Relaxed structures: Mg2SbN3

In Mg2SbN3, every N atom was replaced by P or As. Each began in the structure of Mg2SbN3, and the atoms and the lattice relaxed within its symmetry.

Mg2SbN3 (Cmc21), relaxed in r2SCAN (VASP):
{"group": "Cmc2_1", "cell": {"a": 10.254, "b": 5.894, "c": 5.357}, "sites": [["Mg", "8b", 0.1703, 0.1622, 0.0002], ["N", "4a", 0, 0.346, 0.1242], ["N", "8b", 0.161, 0.1741, 0.6115], ["Sb", "4a", 0, 0.3242, 0.5061]]}

Mg2SbN3 (Cmc21), relaxed in PBEsol+D3(BJ) (SIESTA):
{"group": "Cmc2_1", "cell": {"a": 10.306, "b": 5.916, "c": 5.345}, "sites": [["Mg", "8b", 0.1705, 0.1623, 0.0019], ["N", "4a", 0, 0.3427, 0.1192], ["N", "8b", 0.1621, 0.1731, 0.6118], ["Sb", "4a", 0, 0.3231, 0.507]]}

Mg2SbP3 (Cmc21), relaxed in PBEsol (VASP):
{"group": "Cmc2_1", "cell": {"a": 12.437, "b": 7.149, "c": 6.689}, "sites": [["Mg", "8b", 0.1679, 0.1562, 0.9941], ["P", "4a", 0, 0.3308, 0.1248], ["P", "8b", 0.1642, 0.1787, 0.6169], ["Sb", "4a", 0, 0.3346, 0.5069]]}

Mg2SbP3 (Cmc21), relaxed in HSE06 (VASP):
{"group": "Cmc2_1", "cell": {"a": 12.437, "b": 7.157, "c": 6.686}, "sites": [["Mg", "8b", 0.168, 0.1573, 0.9937], ["P", "4a", 0, 0.3343, 0.1272], ["P", "8b", 0.1633, 0.1782, 0.6158], ["Sb", "4a", 0, 0.3341, 0.5074]]}

Mg2SbP3 (Cmc21), relaxed in PBEsol+D3(BJ) (SIESTA):
{"group": "Cmc2_1", "cell": {"a": 12.332, "b": 7.106, "c": 6.658}, "sites": [["Mg", "8b", 0.1676, 0.1571, 0.994], ["P", "4a", 0, 0.3305, 0.1231], ["P", "8b", 0.1655, 0.1765, 0.618], ["Sb", "4a", 0, 0.3326, 0.5064]]}

Mg2SbAs3 (Cmc21), relaxed in PBEsol (VASP):
{"group": "Cmc2_1", "cell": {"a": 12.879, "b": 7.369, "c": 6.961}, "sites": [["As", "4a", 0, 0.3252, 0.1231], ["As", "8b", 0.1655, 0.1776, 0.6192], ["Mg", "8b", 0.1688, 0.156, 0.993], ["Sb", "4a", 0, 0.3358, 0.5062]]}

Mg2SbAs3 (Cmc21), relaxed in PBEsol+D3(BJ) (SIESTA):
{"group": "Cmc2_1", "cell": {"a": 12.769, "b": 7.31, "c": 6.927}, "sites": [["As", "4a", 0, 0.3241, 0.121], ["As", "8b", 0.1669, 0.1755, 0.6206], ["Mg", "8b", 0.1687, 0.1567, 0.9929], ["Sb", "4a", 0, 0.3336, 0.5056]]}
